Relaxed structures: Ru2CoAl3

Films of Ru2CoAl3 with (100) faces were cut to different thicknesses. Each has the bulk's composition, and bare surfaces. Indices refer to the conventional cell of the ordered crystal (Cmmm). On the cubic axes of the simpler crystal in which Co and Ru aren't told apart, (100) is of the type {110}. The in-plane lattice was held at the bulk's, and all atoms relaxed.

The (100) surface of Ru2CoAl3 (Cmmm), 4.1 Å film, relaxed in PBEsol:
12
Lattice="12.3823 0 0 0 2.9607 0 0 0 15.0659" pbc="T T F"
Al 1.908 0 6.165
Al 10.475 0 6.165
Co 0 1.48 6.401
Ru 3.984 1.48 6.708
Ru 8.399 1.48 6.708
Al 6.191 0 6.75
Al 0 0 8.316
Ru 2.207 1.48 8.358
Ru 10.175 1.48 8.358
Co 6.191 1.48 8.665
Al 4.284 0 8.901
Al 8.099 0 8.901

The (100) surface of Ru2CoAl3 (Cmmm), 6.2 Å film, relaxed in PBEsol:
18
Lattice="12.3823 0 0 0 2.9607 0 0 0 17.1318" pbc="T T F"
Al 2.024 0 6.473
Al 6.191 0 6.525
Al 10.358 0 6.473
Ru 4.139 1.48 6.518
Ru 8.243 1.48 6.518
Co 0 1.48 6.621
Al 0 0 8.566
Al 4.182 0 8.566
Al 8.2 0 8.566
Ru 2.07 1.48 8.566
Co 6.191 1.48 8.566
Ru 10.312 1.48 8.566
Co 0 1.48 10.51
Al 6.191 0 10.606
Ru 4.139 1.48 10.614
Ru 8.243 1.48 10.614
Al 2.024 0 10.659
Al 10.358 0 10.659

The (100) surface of Ru2CoAl3 (Cmmm), 8.3 Å film, relaxed in PBEsol:
24
Lattice="12.3823 0 0 0 2.9607 0 0 0 19.1976" pbc="T T F"
Al 2.01 0 6.457
Al 6.191 0 6.549
Al 10.372 0 6.457
Ru 4.133 1.48 6.519
Ru 8.25 1.48 6.519
Co 0 1.48 6.601
Al 0 0 8.587
Al 4.165 0 8.567
Al 8.217 0 8.567
Ru 2.05 1.48 8.565
Co 6.191 1.48 8.596
Ru 10.332 1.48 8.565
Al 2.026 0 10.63
Al 6.191 0 10.611
Al 10.356 0 10.63
Co 0 1.48 10.601
Ru 4.141 1.48 10.632
Ru 8.241 1.48 10.632
Al 0 0 12.649
Co 6.191 1.48 12.596
Al 4.181 0 12.74
Al 8.201 0 12.74
Ru 2.059 1.48 12.679
Ru 10.324 1.48 12.679
